Relaxed structures: GeCr2SiSe6

One point defect at a time was put into a sheet of GeCr2SiSe6: Cr vacancy; Ge-on-Cr antisite. The perfect cell has 30 atoms. Its lattice was held, and the atoms relaxed.

A neutral Cr vacancy in a sheet of GeCr2SiSe6, 30-atom cell, spin-polarized, relaxed in PBE:
29
Lattice="0 10.9469 0 -9.4803 -5.4735 0 0 0 16.2707" pbc="T T F"
Se -3.974 0.176 6.336
Se -4.486 7.417 6.336
Se -1.02 8.827 6.336
Se -7.477 -2.031 6.51
Se -1.18 2.018 6.51
Se -0.823 5.487 6.51
Se -7.525 2.058 6.556
Se -4.34 3.401 6.556
Se -7.096 5.488 6.556
Ge -6.253 0.009 6.99
Ge -3.202 5.527 6.99
Ge -0.026 10.884 6.99
Cr -6.243 -3.595 8.143
Cr -3.152 1.731 8.143
Cr 0 3.649 8.112
Cr -0.085 7.338 8.143
Cr -6.32 3.649 8.165
Si -6.312 -0.053 9.305
Si -0.05 0.019 9.305
Si -3.118 5.507 9.305
Se -8.329 -3.502 9.717
Se -8.604 0.012 9.717
Se -2.029 3.49 9.717
Se -5.192 1.924 9.766
Se -8.378 3.535 9.766
Se -5.39 5.488 9.766
Se -5.347 -2.017 9.918
Se -2.233 0.166 9.918
Se -1.9 7.325 9.918

A neutral Ge-on-Cr antisite in a sheet of GeCr2SiSe6, 30-atom cell, spin-polarized, relaxed in PBE:
30
Lattice="0 10.9469 0 -9.4803 -5.4735 0 0 0 16.2707" pbc="T T F"
Se -4.004 0.104 6.434
Se -4.408 7.427 6.434
Se -1.068 8.889 6.434
Se -7.501 -2.047 6.508
Se -1.182 2.046 6.508
Se -7.517 2.052 6.519
Se -4.339 3.411 6.519
Se -7.105 5.484 6.519
Se -0.797 5.475 6.508
Ge -6.327 0.009 7
Ge -9.469 5.475 7
Ge -3.165 5.463 7
Cr -6.321 -3.65 8.134
Ge -3.16 -1.824 8.106
Cr -9.479 1.824 8.134
Cr -3.161 1.826 8.134
Cr -6.32 3.649 8.136
Cr 0 3.649 8.131
Si -9.473 -5.457 9.306
Si -6.338 -0.002 9.306
Si -3.149 5.459 9.306
Se -8.328 -3.505 9.755
Se -5.295 -1.969 9.83
Se -8.601 0.014 9.755
Se -2.218 0.097 9.83
Se -5.194 1.952 9.767
Se -8.353 3.523 9.767
Se -2.032 3.491 9.755
Se -5.413 5.473 9.767
Se -1.968 7.346 9.83
